Computed properties of Sn7Se2Te5 (C2/m)

Sn7Se2Te5 was built from Pb7Se2Te5 (C2/m; itself made from PbTe by substitution) by replacing Pb by Sn.

How was it computed?
Structure relaxed by PBEsol in our DFT code. Relaxed separately: the machine-learned potential MACE-MPA-0.

Computing times, on virtual CPUs of a shared AMD EPYC server
Method | k-points | One run
PBEsol (our DFT code) | 7×7×2 | 1.8 min on 1 CPU
r2SCAN (GPAW) | 7×7×2 | not given
HSE06 (our DFT code) | 7×7×2 | 66 s on 12 CPUs
MACE-MPA-0 | n/a | under 1 s on 1 CPU
One run is the wall time to compute the 14-atom cell from scratch, at fixed geometry with those k-points, plus any analysis of its bands, orbitals and charges, which differs between methods.

Where are the atoms?
The crystal is monoclinic (C2/m). Its primitive cell in fractional coordinates:
a, b, c = 7.603, 7.603, 13.104 Å; α, β, γ = 95.9°, 95.9°, 33.51°
Se 0.9293 0.9293 0.7088
Se 0.0707 0.0707 0.2912
Te 0.3522 0.3522 0.4267
Te 0.5 0.5 0
Te 0.6478 0.6478 0.5733
Te 0.2063 0.2063 0.8592
Te 0.7937 0.7937 0.1408
Sn 0.5613 0.5613 0.7798
Sn 0.1436 0.1436 0.0783
Sn 0.7051 0.7051 0.3525
Sn 0.2949 0.2949 0.6475
Sn 0.8564 0.8564 0.9217
Sn 0.4387 0.4387 0.2202
Sn 0 0 0.5

What is known of its stability?
The polar vibrations of monochalcogenides of Ge, Sn or Pb are sensitive to the pseudopotential, the basis and, with a narrow gap or none, the k-mesh. Under one functional, two programs can differ on them by tens of cm⁻¹, and even on whether the cell is stable, so a difference between methods needn't come from the functional. At 0 K, PBEsol finds no imaginary vibration at the zone centre, though MACE-MPA-0 finds it unstable, with imaginary vibration at the zone centre (down to 32i cm⁻¹).

What does the calculation predict?
Formation energy (eV/atom): PBEsol gives −0.324, MACE-MPA-0 gives −0.338
Volume per atom (Å³): PBEsol gives 29.70, MACE-MPA-0 gives 31.24
Bulk modulus (GPa): PBEsol gives 48, MACE-MPA-0 gives 39
Shear modulus (GPa): PBEsol gives 30, MACE-MPA-0 gives 20
Debye temperature from elasticity (K): PBEsol gives 229, MACE-MPA-0 gives 189

It has no band gap in PBEsol. It has none in HSE06 either.